Relaxed structures: Ga2AlB5N8

One point defect at a time was put into Ga2AlB5N8: B vacancy (site 2 of 5); N vacancy (site 5 of 8); Li interstitial. The perfect cell has 32 atoms. Its lattice was held, and the atoms relaxed.

Ga2AlB5N8 (Pm), relaxed in r2SCAN:
{"group": "Pm", "cell": {"a": 4.859, "b": 2.772, "c": 9.22, "beta": 90.24}, "sites": [["Al", "1a", 0.3409, 0, 0.9858], ["B", "1a", 0.3269, 0, 0.5175], ["B", "1a", 0.6605, 0, 0.2637], ["B", "1a", 0.6676, 0, 0.7386], ["B", "1b", 0.1658, 0.5, 0.7416], ["B", "1b", 0.8284, 0.5, 0.5095], ["Ga", "1b", 0.1741, 0.5, 0.267], ["Ga", "1b", 0.8306, 0.5, 0.9977], ["N", "1a", 0.3332, 0, 0.6842], ["N", "1a", 0.3776, 0, 0.1869], ["N", "1a", 0.6639, 0, 0.4446], ["N", "1a", 0.6652, 0, 0.9016], ["N", "1b", 0.1645, 0.5, 0.4677], ["N", "1b", 0.1684, 0.5, 0.9076], ["N", "1b", 0.805, 0.5, 0.2068], ["N", "1b", 0.8274, 0.5, 0.6793]]}

Ga2AlB5N8 (Pm), relaxed in PBEsol:
{"group": "Pm", "cell": {"a": 4.846, "b": 2.766, "c": 9.226, "beta": 90.23}, "sites": [["Al", "1a", 0.3403, 0, 0.9861], ["B", "1a", 0.3284, 0, 0.517], ["B", "1a", 0.6611, 0, 0.2645], ["B", "1a", 0.6676, 0, 0.7378], ["B", "1b", 0.1652, 0.5, 0.7405], ["B", "1b", 0.8287, 0.5, 0.5093], ["Ga", "1b", 0.1739, 0.5, 0.2674], ["Ga", "1b", 0.8298, 0.5, 0.9986], ["N", "1a", 0.3338, 0, 0.684], ["N", "1a", 0.3786, 0, 0.1874], ["N", "1a", 0.6636, 0, 0.445], ["N", "1a", 0.6654, 0, 0.9007], ["N", "1b", 0.1648, 0.5, 0.4684], ["N", "1b", 0.1671, 0.5, 0.9064], ["N", "1b", 0.8038, 0.5, 0.2079], ["N", "1b", 0.8279, 0.5, 0.6791]]}

A neutral B vacancy (site 2 of 5) in Ga2AlB5N8 (Pm), 32-atom cell, spin-polarized, relaxed in r2SCAN:
31
Lattice="0 5.5447 0 4.8594 2.7724 0.0101 -0.0193 -2.7724 -9.22" pbc="T T T"
N 3.012 1.364 -7.458
N 3.012 4.181 -7.458
N 0.951 0 -7.307
N 0.93 2.772 -7.304
B 1.644 1.367 -6.797
Ga 4.011 2.772 -6.804
B 1.644 4.178 -6.797
Ga 4.012 5.545 -6.695
N 1.639 1.382 -5.14
N 1.639 4.163 -5.14
N 4.069 2.772 -4.93
N 4.076 5.545 -4.781
B 0.927 2.772 -4.552
B 0.813 0 -4.531
B 3.246 1.414 -4.456
B 3.246 4.13 -4.456
N 0.807 0 -2.965
N 3.06 1.589 -2.968
N 1.175 2.772 -3.041
N 3.06 3.955 -2.968
B 1.605 1.36 -2.374
B 1.605 4.184 -2.374
B 3.997 2.772 -2.343
N 1.616 1.377 -0.9
N 1.616 4.168 -0.9
N 4.01 2.772 -0.85
N 4.032 5.545 -0.734
Al 3.198 4.172 -0.118
Al 3.198 6.918 -0.118
Ga 0.803 2.772 -0.034
Ga 0.793 5.545 -0.022

A neutral B vacancy (site 2 of 5) in Ga2AlB5N8 (Pm), 32-atom cell, spin-polarized, relaxed in PBEsol:
31
Lattice="0 5.5327 0 4.8455 2.7663 0.0096 -0.0182 -2.7663 -9.2263" pbc="T T T"
N 3.001 1.362 -7.462
N 3.001 4.17 -7.462
N 0.954 0 -7.306
N 0.933 2.766 -7.299
B 1.635 1.367 -6.79
Ga 4.002 2.766 -6.798
B 1.635 4.165 -6.79
Ga 4 5.533 -6.689
N 1.633 1.377 -5.142
N 1.633 4.156 -5.142
N 4.061 2.766 -4.931
N 4.059 5.533 -4.783
B 0.816 0 -4.54
B 3.231 1.419 -4.455
B 0.916 2.766 -4.543
B 3.231 4.114 -4.455
N 0.81 0 -2.972
N 3.059 1.595 -2.971
N 1.15 2.766 -3.04
N 3.059 3.937 -2.971
B 1.603 1.372 -2.393
B 3.989 2.766 -2.365
B 1.603 4.16 -2.393
N 1.611 1.375 -0.907
N 4.007 2.766 -0.858
N 1.611 4.157 -0.907
N 4.029 5.533 -0.783
Al 3.193 4.165 -0.112
Al 3.193 6.901 -0.112
Ga 0.799 2.766 -0.021
Ga 0.794 5.533 -0.01

A neutral N vacancy (site 5 of 8) in Ga2AlB5N8 (Pm), 32-atom cell, spin-polarized, relaxed in r2SCAN:
31
Lattice="0 5.5447 0 4.8594 2.7724 0.0101 -0.0193 -2.7724 -9.22" pbc="T T T"
N 3.03 1.398 -7.469
N 3.03 4.147 -7.469
N 0.95 0 -7.304
N 0.943 2.772 -7.346
B 1.655 1.387 -6.791
B 1.655 4.158 -6.791
Ga 4.02 5.545 -6.752
Ga 4.03 2.772 -6.712
N 1.661 1.395 -5.118
N 1.661 4.149 -5.118
N 4.116 2.772 -4.85
N 4.077 5.545 -4.891
B 0.906 0 -4.474
B 0.851 2.772 -4.538
B 3.291 1.399 -4.447
B 3.291 4.146 -4.447
N 0.847 2.772 -2.977
N 3.215 1.404 -2.912
N 3.215 4.141 -2.912
B 1.684 1.529 -2.422
B 1.684 4.016 -2.422
B 3.752 2.772 -2.313
B 4.036 5.545 -2.349
N 1.596 1.375 -0.962
N 1.596 4.17 -0.962
N 3.946 2.772 -0.858
N 4.025 5.545 -0.833
Al 3.155 4.169 -0.097
Ga 0.761 5.545 -0.095
Al 3.155 6.921 -0.097
Ga 0.832 2.772 -0.016

A neutral N vacancy (site 5 of 8) in Ga2AlB5N8 (Pm), 32-atom cell, spin-polarized, relaxed in PBEsol:
31
Lattice="0 5.5327 0 4.8455 2.7663 0.0096 -0.0182 -2.7663 -9.2263" pbc="T T T"
N 3.019 1.395 -7.469
N 3.019 4.138 -7.469
N 0.953 0 -7.298
N 0.95 2.766 -7.337
B 1.648 1.384 -6.788
B 1.648 4.149 -6.788
Ga 4.011 5.533 -6.755
Ga 4.021 2.766 -6.711
N 1.657 1.39 -5.117
N 1.657 4.143 -5.117
N 4.065 5.533 -4.891
N 4.108 2.766 -4.846
B 0.901 0 -4.49
B 3.277 1.393 -4.456
B 0.846 2.766 -4.544
B 3.277 4.139 -4.456
N 0.838 2.766 -2.984
N 3.206 1.396 -2.92
N 3.206 4.137 -2.92
B 1.684 1.531 -2.425
B 1.684 4.002 -2.425
B 4.03 5.533 -2.364
B 3.73 2.766 -2.321
N 1.59 1.369 -0.971
N 1.59 4.163 -0.971
N 3.938 2.766 -0.872
N 4.02 5.533 -0.847
Al 3.149 4.161 -0.094
Ga 0.758 5.533 -0.082
Al 3.149 6.904 -0.094
Ga 0.834 2.766 -0.008

A neutral Li interstitial in Ga2AlB5N8 (Pm), 32-atom cell, spin-polarized, relaxed in r2SCAN:
33
Lattice="0 5.5447 0 4.8594 2.7724 0.0101 -0.0193 -2.7724 -9.22" pbc="T T T"
Ga 0.788 -0.072 -9.136
Ga 0.788 2.803 -9.136
N 3.055 4.138 -7.481
N 3.018 1.366 -7.385
N 1.003 0.001 -7.203
N 1.003 2.731 -7.203
B 1.673 1.366 -6.693
Ga 4.057 2.747 -6.743
B 1.681 4.138 -6.736
Ga 4.057 5.529 -6.743
N 1.669 1.366 -5.057
N 1.675 4.138 -5.082
N 4.079 2.755 -4.882
N 4.079 5.521 -4.882
B 0.866 -0.029 -4.494
B 3.276 1.366 -4.483
B 0.866 2.76 -4.494
B 3.267 4.138 -4.439
N 0.877 -0.04 -2.941
N 3.247 1.366 -2.94
N 0.877 2.771 -2.941
N 3.221 4.138 -2.899
B 1.749 1.366 -2.431
B 3.97 2.662 -2.394
B 3.97 5.614 -2.394
B 1.622 4.138 -2.328
Li 0.036 1.366 -1.722
N 1.673 1.366 -0.944
N 4.019 2.738 -0.9
N 4.019 5.538 -0.9
N 1.632 4.138 -0.8
Al 3.221 6.91 -0.105
Al 3.26 4.138 -0.003

A neutral Li interstitial in Ga2AlB5N8 (Pm), 32-atom cell, spin-polarized, relaxed in PBEsol:
33
Lattice="0 5.5327 0 4.8455 2.7663 0.0096 -0.0182 -2.7663 -9.2263" pbc="T T T"
Ga 0.792 -0.068 -9.138
Ga 0.792 2.793 -9.138
N 3.042 4.129 -7.479
N 3.006 1.363 -7.387
N 1.009 0 -7.196
N 1.009 2.726 -7.196
B 1.666 1.363 -6.687
Ga 4.048 2.741 -6.747
B 1.676 4.129 -6.734
Ga 4.048 5.517 -6.747
N 1.663 1.363 -5.056
N 1.669 4.129 -5.082
N 4.067 2.75 -4.881
N 4.067 5.508 -4.881
B 0.86 -0.028 -4.501
B 3.264 1.363 -4.49
B 0.86 2.753 -4.501
B 3.255 4.129 -4.446
N 0.868 -0.039 -2.945
N 3.237 1.363 -2.947
N 0.868 2.765 -2.945
N 3.21 4.129 -2.903
B 1.739 1.363 -2.441
B 3.969 2.659 -2.41
B 3.969 5.599 -2.41
B 1.618 4.129 -2.338
Li 0.035 1.363 -1.712
N 1.669 1.363 -0.95
N 4.011 2.734 -0.91
N 4.011 5.524 -0.91
N 1.625 4.129 -0.812
Al 3.217 6.895 -0.099
Al 3.247 4.129 -0.001
